Crystal record: CrFe2ScN (P4/mmm)

This crystal was modelled from MoFe2GaN (P4/mmm) by replacing Ga by Sc, then replacing Mo by Cr.

Method
The geometry is from r2SCAN (our DFT code, 500 eV cutoff) under symmetry constraints. Single-point runs followed with optB88-vdW (VASP). Values from the hybrid HSE06 (our DFT code) and the machine-learned potential PET-OMat-S follow a separate relaxation.

Computing times, on virtual CPUs of a shared AMD EPYC server
Method | k-points | One run
r2SCAN (our DFT code) | 8×8×4 | 2 min on 1 CPU
optB88-vdW (VASP) | 8×8×4 | not given
r2SCAN+SOC (VASP) | 8×8×4 | not given
r2SCAN (our DFT code, second run) | 8×8×4 | 81 s on 1 CPU
HSE06 (our DFT code) | 8×8×4 | 1.8 min on 12 CPUs
PET-OMat-S | n/a | under 1 s on 1 CPU
PBEsol+DMFT (w2dynamics) | 14×14×14 | not given
One run is the wall time to compute the 10-atom cell from scratch, at fixed geometry with those k-points, plus any analysis of its bands, orbitals and charges, which differs between methods. DMFT's k-points and times are for primitive cells, which can have fewer atoms, and one run covers its bands and all the iterations of its loop.

r2SCAN tends to overstate a metal's moments. HSE06 tends to make a metal's bands too wide and its moments too large, so a GGA is often nearer to measurement. The density of states is a broadened average over interpolated bands, and can be 20% or more from the value at the Fermi level itself. Bulk CrFe2ScN was computed with one antiparallel order, which can lower its symmetry. At its relaxed geometry under PBEsol, the parallel order ends within 15 meV per magnetic atom, so the true order is left open. That test may not hold for r2SCAN, which finds much larger moments.

Structure
Tetragonal, P4/mmm (No. 123), with a = 3.924 Å, c = 3.911 Å
N 1b (0, 0, 1/2)
Fe 2e (0, 1/2, 1/2)
Sc 1c (1/2, 1/2, 0)
Cr 1a (0, 0, 0)

Properties
Property | Method and value
Formation energy (eV/atom) | r2SCAN gives −0.148, PET-OMat-S gives −0.244
Spin moment per atom (μB) | r2SCAN gives 0.34, HSE06 gives 0.60, optB88-vdW gives 0.26
Volume per atom (Å³) | r2SCAN gives 12.05, PET-OMat-S gives 11.72
Bulk modulus (GPa) | PET-OMat-S gives 114
Density of states within 0.4 eV of E_F (states/eV per atom) | r2SCAN gives 0.56, HSE06 gives 0.35, optB88-vdW gives 0.94

It has no band gap in r2SCAN, and the states at the Fermi level are mainly Fe d and Cr d. It has none in HSE06 either. Dynamical mean-field theory (PBEsol+DMFT in w2dynamics; U = 5.7 eV and J = 0.7 eV on Cr d; U = 7.2 eV and J = 0.82 eV on Fe d; a static U of 6 eV on N p) describes the paramagnet at 600 K. Such results depend on U and J, and some true Mott insulators stay metals. The paramagnet is a bad metal, in which d electrons of Cr scatter too strongly to form quasiparticles, so it has no mass enhancement. It has unscreened d moments of up to 1.8 μB.

Stability
At 0 K, r2SCAN finds no imaginary vibration at the zone centre.